Rb2Ge2H5Br (P4/mmm)

This crystal was built from Cs2Pb2Cl5Br (P4/mmm; itself made from CsPbI2Br by substitution) by replacing Cs by Rb, then replacing Cl by H, then replacing Pb by Ge.

The geometry is from PBE (GPAW, 550 eV cutoff) under symmetry constraints. Values from the machine-learned potential PET-MAD-S 1.6 follow a separate relaxation.

Computing times, on virtual CPUs of a shared server
Method | k-points | One run
PBE (GPAW) | 8×8×3 | 79 s on 2 CPUs
r2SCAN (VASP) | 8×8×3 | not given
PET-MAD-S 1.6 | n/a | under 1 s on 1 CPU
One run is the wall time to compute the 10-atom cell from scratch, at fixed geometry with those k-points, plus any analysis of its bands, orbitals and charges, which differs between methods.

A machine-learned potential finds that this structure, once disturbed, distorts and gains at least 272 meV per atom. The density of states is a broadened average over interpolated bands, and can be 20% or more from the value at the Fermi level itself. The orbitals' densities at the program's own Fermi level add up to more than the PBE density of states. Two such values in three are over 10% too low, and some by half. The formation energy's elemental references include the Br2 molecule.

Formation energy (eV/atom): PBE gives −0.045, PET-MAD-S 1.6 gives −0.037
Volume per atom (Å³): PBE gives 19.04, PET-MAD-S 1.6 gives 18.39
Density of states at E_F (states/eV per atom): PBE gives 0.05

It has no band gap in PBE, and the states at the Fermi level are mainly Ge p.

At 0 K, PET-MAD-S 1.6 finds it unstable, with imaginary vibration at the zone centre (down to 1516i cm⁻¹).

{"space_group": "P4/mmm (No. 123)", "abc_angstrom": [4.399, 4.399, 9.842], "angles": [90, 90, 90], "sites": [["H", "1a", 0, 0, 0], ["H", "4i", 0, 0.5, 0.1921], ["Br", "1b", 0, 0, 0.5], ["Rb", "1c", 0.5, 0.5, 0], ["Rb", "1d", 0.5, 0.5, 0.5], ["Ge", "2g", 0, 0, 0.1919]]}